Relaxed structures: Ta3W2Mo2P7

In Ta3W2Mo2P7, one W atom in 6 (site 1 of 2) was replaced by Ti or Mn. All runs used one cell of 42 atoms, in which the atoms and the lattice relaxed.

Ta3W2Mo2P7 (P3m1), relaxed in r2SCAN+rVV10:
{"group": "P3m1", "cell": {"a": 3.259, "c": 22.677}, "sites": [["Mo", "1a", 0, 0, 0.1375], ["Mo", "1a", 0, 0, 0.9986], ["P", "1c", "2/3", "1/3", 0.0683], ["P", "1c", "2/3", "1/3", 0.2074], ["P", "1c", "2/3", "1/3", 0.3549], ["P", "1c", "2/3", "1/3", 0.5023], ["P", "1c", "2/3", "1/3", 0.6498], ["P", "1c", "2/3", "1/3", 0.7891], ["P", "1c", "2/3", "1/3", 0.9285], ["Ta", "1a", 0, 0, 0.281], ["Ta", "1a", 0, 0, 0.4285], ["Ta", "1a", 0, 0, 0.5759], ["W", "1a", 0, 0, 0.7194], ["W", "1a", 0, 0, 0.8589]]}

Ti substituting for W (site 1 of 2) in Ta3W2Mo2P7 (P3m1), 1 in 6, relaxed in r2SCAN:
{"group": "P31m", "cell": {"a": 5.666, "c": 22.695}, "sites": [["Mo", "1a", 0, 0, 0.1377], ["Mo", "1a", 0, 0, 0.9991], ["Mo", "2b", "1/3", "2/3", 0.1377], ["Mo", "2b", "1/3", "2/3", 0.9991], ["P", "3c", 0, 0.3331, 0.7888], ["P", "3c", 0, 0.3332, 0.5022], ["P", "3c", 0, 0.3333, 0.2075], ["P", "3c", 0, 0.3333, 0.3548], ["P", "3c", 0, 0.3336, 0.9288], ["P", "3c", 0, 0.3336, 0.6494], ["P", "3c", 0, 0.3338, 0.0684], ["Ta", "1a", 0, 0, 0.281], ["Ta", "1a", 0, 0, 0.4284], ["Ta", "1a", 0, 0, 0.5759], ["Ta", "2b", "1/3", "2/3", 0.2811], ["Ta", "2b", "1/3", "2/3", 0.4284], ["Ta", "2b", "1/3", "2/3", 0.5756], ["Ti", "1a", 0, 0, 0.859], ["W", "1a", 0, 0, 0.7192], ["W", "2b", "1/3", "2/3", 0.719], ["W", "2b", "1/3", "2/3", 0.8589]]}

Ti substituting for W (site 1 of 2) in Ta3W2Mo2P7 (P3m1), 1 in 6, relaxed in PBEsol:
{"group": "P31m", "cell": {"a": 5.613, "c": 22.684}, "sites": [["Mo", "1a", 0, 0, 0.1375], ["Mo", "1a", 0, 0, 0.9991], ["Mo", "2b", "1/3", "2/3", 0.1376], ["Mo", "2b", "1/3", "2/3", 0.9991], ["P", "3c", 0, 0.332, 0.7893], ["P", "3c", 0, 0.3324, 0.9291], ["P", "3c", 0, 0.3332, 0.5021], ["P", "3c", 0, 0.3333, 0.2072], ["P", "3c", 0, 0.3333, 0.3546], ["P", "3c", 0, 0.3337, 0.6494], ["P", "3c", 0, 0.3339, 0.0683], ["Ta", "1a", 0, 0, 0.2808], ["Ta", "1a", 0, 0, 0.4283], ["Ta", "1a", 0, 0, 0.5759], ["Ta", "2b", "1/3", "2/3", 0.2809], ["Ta", "2b", "1/3", "2/3", 0.4283], ["Ta", "2b", "1/3", "2/3", 0.5756], ["Ti", "1a", 0, 0, 0.8592], ["W", "1a", 0, 0, 0.7194], ["W", "2b", "1/3", "2/3", 0.7192], ["W", "2b", "1/3", "2/3", 0.8592]]}

Ti substituting for W (site 1 of 2) in Ta3W2Mo2P7 (P3m1), 1 in 6, relaxed in r2SCAN+rVV10:
{"group": "P31m", "cell": {"a": 5.649, "c": 22.683}, "sites": [["Mo", "1a", 0, 0, 0.1377], ["Mo", "1a", 0, 0, 0.9991], ["Mo", "2b", "1/3", "2/3", 0.1377], ["Mo", "2b", "1/3", "2/3", 0.9991], ["P", "3c", 0, 0.3329, 0.7889], ["P", "3c", 0, 0.3332, 0.5022], ["P", "3c", 0, 0.3333, 0.2075], ["P", "3c", 0, 0.3333, 0.3548], ["P", "3c", 0, 0.3334, 0.9288], ["P", "3c", 0, 0.3336, 0.6494], ["P", "3c", 0, 0.3338, 0.0684], ["Ta", "1a", 0, 0, 0.281], ["Ta", "1a", 0, 0, 0.4284], ["Ta", "1a", 0, 0, 0.5759], ["Ta", "2b", "1/3", "2/3", 0.2811], ["Ta", "2b", "1/3", "2/3", 0.4284], ["Ta", "2b", "1/3", "2/3", 0.5756], ["Ti", "1a", 0, 0, 0.859], ["W", "1a", 0, 0, 0.7192], ["W", "2b", "1/3", "2/3", 0.719], ["W", "2b", "1/3", "2/3", 0.8589]]}

Mn substituting for W (site 1 of 2) in Ta3W2Mo2P7 (P3m1), 1 in 6, relaxed in r2SCAN:
{"group": "P31m", "cell": {"a": 5.652, "c": 22.605}, "sites": [["Mn", "1a", 0, 0, 0.8589], ["Mo", "1a", 0, 0, 0.1361], ["Mo", "1a", 0, 0, 0.9962], ["Mo", "2b", "1/3", "2/3", 0.1366], ["Mo", "2b", "1/3", "2/3", 0.9968], ["P", "3c", 0, 0.3251, 0.7913], ["P", "3c", 0, 0.3251, 0.9265], ["P", "3c", 0, 0.3332, 0.5029], ["P", "3c", 0, 0.3333, 0.2066], ["P", "3c", 0, 0.3334, 0.3548], ["P", "3c", 0, 0.3344, 0.6512], ["P", "3c", 0, 0.3347, 0.0669], ["Ta", "1a", 0, 0, 0.2806], ["Ta", "1a", 0, 0, 0.4288], ["Ta", "1a", 0, 0, 0.5772], ["Ta", "2b", "1/3", "2/3", 0.2806], ["Ta", "2b", "1/3", "2/3", 0.4288], ["Ta", "2b", "1/3", "2/3", 0.5769], ["W", "1a", 0, 0, 0.7216], ["W", "2b", "1/3", "2/3", 0.7214], ["W", "2b", "1/3", "2/3", 0.859]]}

Mn substituting for W (site 1 of 2) in Ta3W2Mo2P7 (P3m1), 1 in 6, relaxed in PBEsol:
{"group": "P31m", "cell": {"a": 5.601, "c": 22.587}, "sites": [["Mn", "1a", 0, 0, 0.8592], ["Mo", "1a", 0, 0, 0.136], ["Mo", "1a", 0, 0, 0.9966], ["Mo", "2b", "1/3", "2/3", 0.1364], ["Mo", "2b", "1/3", "2/3", 0.9967], ["P", "3c", 0, 0.324, 0.7918], ["P", "3c", 0, 0.324, 0.9267], ["P", "3c", 0, 0.3331, 0.5029], ["P", "3c", 0, 0.3333, 0.2062], ["P", "3c", 0, 0.3334, 0.3546], ["P", "3c", 0, 0.3347, 0.6511], ["P", "3c", 0, 0.3348, 0.0667], ["Ta", "1a", 0, 0, 0.2804], ["Ta", "1a", 0, 0, 0.4287], ["Ta", "1a", 0, 0, 0.5773], ["Ta", "2b", "1/3", "2/3", 0.2804], ["Ta", "2b", "1/3", "2/3", 0.4287], ["Ta", "2b", "1/3", "2/3", 0.5769], ["W", "1a", 0, 0, 0.7215], ["W", "2b", "1/3", "2/3", 0.7217], ["W", "2b", "1/3", "2/3", 0.8593]]}

Mn substituting for W (site 1 of 2) in Ta3W2Mo2P7 (P3m1), 1 in 6, relaxed in r2SCAN+rVV10:
{"group": "P31m", "cell": {"a": 5.636, "c": 22.591}, "sites": [["Mn", "1a", 0, 0, 0.8589], ["Mo", "1a", 0, 0, 0.1361], ["Mo", "1a", 0, 0, 0.9962], ["Mo", "2b", "1/3", "2/3", 0.1365], ["Mo", "2b", "1/3", "2/3", 0.9967], ["P", "3c", 0, 0.3249, 0.7914], ["P", "3c", 0, 0.3249, 0.9264], ["P", "3c", 0, 0.3331, 0.503], ["P", "3c", 0, 0.3333, 0.2066], ["P", "3c", 0, 0.3334, 0.3548], ["P", "3c", 0, 0.3344, 0.6511], ["P", "3c", 0, 0.3347, 0.0668], ["Ta", "1a", 0, 0, 0.2806], ["Ta", "1a", 0, 0, 0.4289], ["Ta", "1a", 0, 0, 0.5772], ["Ta", "2b", "1/3", "2/3", 0.2806], ["Ta", "2b", "1/3", "2/3", 0.4288], ["Ta", "2b", "1/3", "2/3", 0.5769], ["W", "1a", 0, 0, 0.7215], ["W", "2b", "1/3", "2/3", 0.7215], ["W", "2b", "1/3", "2/3", 0.859]]}
